Relaxed structures: Hf2TiSe6

A uniaxial stress strained Hf2TiSe6 along [11-20]. Positive strain is tensile. Indices refer to the conventional cell of the ordered crystal (R-3). On the hexagonal axes of the simpler crystal in which Ti and Hf aren't told apart, [11-20] is of the type <10-10>. The atoms and the rest of the lattice relaxed, so that the only stress is the imposed one.

Hf2TiSe6 (R-3), -1.2% uniaxial strain along [11-20], relaxed in PBE+D3(BJ) (GPAW):
{"group": "P-1", "cell": {"a": 6.238, "b": 6.307, "c": 7.007, "alpha": 63.59, "beta": 63.82, "gamma": 60.36}, "sites": [["Hf", "2i", 0.3334, 0.3329, 0.0003], ["Se", "2i", 0.0882, 0.7642, 0.7367], ["Se", "2i", 0.2356, 0.5889, 0.2633], ["Se", "2i", 0.4111, 0.0881, 0.7366], ["Ti", "1a", 0, 0, 0]]}

Hf2TiSe6 (R-3), +1.2% uniaxial strain along [11-20], relaxed in PBE+D3(BJ) (GPAW):
{"group": "P-1", "cell": {"a": 6.322, "b": 6.322, "c": 7.005, "alpha": 63.28, "beta": 63.49, "gamma": 60.71}, "sites": [["Hf", "2i", 0.3331, 0.3331, 0.0003], ["Se", "2i", 0.0879, 0.7636, 0.738], ["Se", "2i", 0.236, 0.5896, 0.262], ["Se", "2i", 0.4109, 0.0873, 0.738], ["Ti", "1a", 0, 0, 0]]}

Hf2TiSe6 (R-3), +2.4% uniaxial strain along [11-20], relaxed in PBE+D3(BJ) (GPAW):
{"group": "P-1", "cell": {"a": 6.331, "b": 6.331, "c": 6.989, "alpha": 63.28, "beta": 63.68, "gamma": 61.41}, "sites": [["Hf", "2i", 0.3329, 0.333, 0.0003], ["Se", "2i", 0.088, 0.7631, 0.7386], ["Se", "2i", 0.236, 0.5901, 0.2613], ["Se", "2i", 0.4109, 0.0868, 0.7387], ["Ti", "1a", 0, 0, 0]]}

Hf2TiSe6 (R-3), +2.4% uniaxial strain along [11-20], other dimensions held, relaxed in PBE+D3(BJ) (GPAW):
{"group": "P-1", "cell": {"a": 6.352, "b": 6.352, "c": 7.022, "alpha": 63.46, "beta": 63.46, "gamma": 61.18}, "sites": [["Hf", "2i", 0.333, 0.333, 0.0003], ["Se", "2i", 0.0887, 0.7613, 0.7402], ["Se", "2i", 0.2353, 0.5919, 0.2596], ["Se", "2i", 0.4117, 0.085, 0.7403], ["Ti", "1a", 0, 0, 0]]}
